Relaxed structures: EuTiO3

In EuTiO3, a fraction x of the Eu atoms was replaced by Ba. Every composition used one cell of 10 atoms with 2 of these sites, and the atoms and the lattice relaxed.

BaTiO3 (Pm-3m), unstable to distortion according to a learned potential, relaxed in LDA:
{"group": "Pm-3m", "cell": {"a": 3.935}, "sites": [["Ba", "1b", 0.5, 0.5, 0.5], ["O", "3d", 0, 0, 0.5], ["Ti", "1a", 0, 0, 0]]}
